Relaxed structures: NbV2Si

In NbV2Si, every Si atom was replaced by Ge, Sn or Sb. Each began in the structure of NbV2Si, and the atoms and the lattice relaxed within its symmetry.

NbV2Si (Ama2), relaxed in r2SCAN+D3(BJ):
{"group": "Ama2", "cell": {"a": 4.855, "b": 6.765, "c": 6.742}, "sites": [["Nb", "4b", 0.25, 0.1297, 0.3703], ["Si", "4b", 0.25, 0.2446, 0.7512], ["V", "4a", 0, 0, 0.9994], ["V", "4b", 0.25, 0.3724, 0.1291]]}

NbV2Si (Ama2), relaxed in HISS+SOC:
{"group": "Ama2", "cell": {"a": 4.848, "b": 6.951, "c": 6.618}, "sites": [["Nb", "4b", 0.25, 0.1264, 0.3714], ["Si", "4b", 0.25, 0.2529, 0.7517], ["V", "4a", 0, 0, 0.9909], ["V", "4b", 0.25, 0.3801, 0.136]]}

NbV2Ge (Ama2), relaxed in PBEsol:
{"group": "Ama2", "cell": {"a": 4.884, "b": 6.798, "c": 6.886}, "sites": [["Ge", "4b", 0.25, 0.258, 0.7509], ["Nb", "4b", 0.25, 0.3698, 0.3729], ["V", "4a", 0, 0, 0.5024], ["V", "4b", 0.25, 0.1313, 0.1238]]}

NbV2Ge (Ama2), relaxed in r2SCAN+D3(BJ):
{"group": "Ama2", "cell": {"a": 4.896, "b": 6.797, "c": 6.888}, "sites": [["Ge", "4b", 0.25, 0.2577, 0.7509], ["Nb", "4b", 0.25, 0.3695, 0.3728], ["V", "4a", 0, 0, 0.5024], ["V", "4b", 0.25, 0.1316, 0.124]]}

NbV2Ge (Ama2), relaxed in HISS+SOC:
{"group": "Ama2", "cell": {"a": 4.887, "b": 7.035, "c": 6.699}, "sites": [["Ge", "4b", 0.25, 0.2475, 0.7512], ["Nb", "4b", 0.25, 0.3743, 0.3718], ["V", "4a", 0, 0, 0.4917], ["V", "4b", 0.25, 0.1202, 0.1353]]}

NbV2Sn (Ama2), relaxed in PBEsol:
{"group": "Ama2", "cell": {"a": 5.054, "b": 6.917, "c": 7.305}, "sites": [["Nb", "4b", 0.25, 0.1291, 0.3742], ["Sn", "4b", 0.25, 0.232, 0.7502], ["V", "4a", 0, 0, 0.0139], ["V", "4b", 0.25, 0.3575, 0.1118]]}

NbV2Sn (Ama2), relaxed in r2SCAN+D3(BJ):
{"group": "Ama2", "cell": {"a": 5.065, "b": 6.912, "c": 7.336}, "sites": [["Nb", "4b", 0.25, 0.1295, 0.3743], ["Sn", "4b", 0.25, 0.2316, 0.7501], ["V", "4a", 0, 0, 0.0144], ["V", "4b", 0.25, 0.3568, 0.1111]]}

NbV2Sn (Ama2), relaxed in HISS+SOC:
{"group": "Ama2", "cell": {"a": 5.034, "b": 6.95, "c": 7.352}, "sites": [["Nb", "4b", 0.25, 0.3733, 0.3743], ["Sn", "4b", 0.25, 0.2682, 0.7503], ["V", "4a", 0, 0, 0.515], ["V", "4b", 0.25, 0.1401, 0.1103]]}

NbV2Sb (Ama2), relaxed in PBEsol:
{"group": "Ama2", "cell": {"a": 5.0, "b": 7.068, "c": 7.116}, "sites": [["Nb", "4b", 0.25, 0.3764, 0.3721], ["Sb", "4b", 0.25, 0.2628, 0.7509], ["V", "4a", 0, 0, 0.5069], ["V", "4b", 0.25, 0.1291, 0.1202]]}

NbV2Sb (Ama2), relaxed in r2SCAN+D3(BJ):
{"group": "Ama2", "cell": {"a": 5.005, "b": 7.078, "c": 7.13}, "sites": [["Nb", "4b", 0.25, 0.3764, 0.3724], ["Sb", "4b", 0.25, 0.2629, 0.7509], ["V", "4a", 0, 0, 0.5068], ["V", "4b", 0.25, 0.1289, 0.12]]}

NbV2Sb (Ama2), relaxed in HSE06:
{"group": "Ama2", "cell": {"a": 5.002, "b": 7.034, "c": 7.203}, "sites": [["Nb", "4b", 0.25, 0.3743, 0.3743], ["Sb", "4b", 0.25, 0.2642, 0.7507], ["V", "4a", 0, 0, 0.5088], ["V", "4b", 0.25, 0.1333, 0.1161]]}

NbV2Sb (Ama2), relaxed in HISS+SOC:
{"group": "Ama2", "cell": {"a": 4.994, "b": 7.068, "c": 7.181}, "sites": [["Nb", "4b", 0.25, 0.3751, 0.374], ["Sb", "4b", 0.25, 0.2627, 0.7508], ["V", "4a", 0, 0, 0.5074], ["V", "4b", 0.25, 0.1303, 0.1178]]}

NbV2Ge (Ama2), held on the lattice of NbV2Si, relaxed in r2SCAN:
{"group": "Ama2", "cell": {"a": 4.879, "b": 6.807, "c": 6.793}, "sites": [["Ge", "4b", 0.25, 0.2431, 0.7512], ["Nb", "4b", 0.25, 0.129, 0.3706], ["V", "4a", 0, 0, 0.001], ["V", "4b", 0.25, 0.3718, 0.1272]]}

NbV2Ge (Ama2), held on the lattice of NbV2Si, relaxed in PBEsol:
{"group": "Ama2", "cell": {"a": 4.835, "b": 6.77, "c": 6.765}, "sites": [["Ge", "4b", 0.25, 0.2575, 0.7512], ["Nb", "4b", 0.25, 0.371, 0.3706], ["V", "4a", 0, 0, 0.5013], ["V", "4b", 0.25, 0.1284, 0.1269]]}

NbV2Ge (Ama2), held on the lattice of NbV2Si, relaxed in r2SCAN+D3(BJ):
{"group": "Ama2", "cell": {"a": 4.855, "b": 6.765, "c": 6.743}, "sites": [["Ge", "4b", 0.25, 0.2568, 0.7512], ["Nb", "4b", 0.25, 0.3706, 0.3699], ["V", "4a", 0, 0, 0.5009], ["V", "4b", 0.25, 0.1285, 0.128]]}

NbV2Ge (Ama2), held on the lattice of NbV2Si, relaxed in HISS+SOC:
{"group": "Ama2", "cell": {"a": 4.85, "b": 6.948, "c": 6.619}, "sites": [["Ge", "4b", 0.25, 0.2485, 0.7514], ["Nb", "4b", 0.25, 0.3742, 0.3711], ["V", "4a", 0, 0, 0.4923], ["V", "4b", 0.25, 0.1202, 0.1352]]}
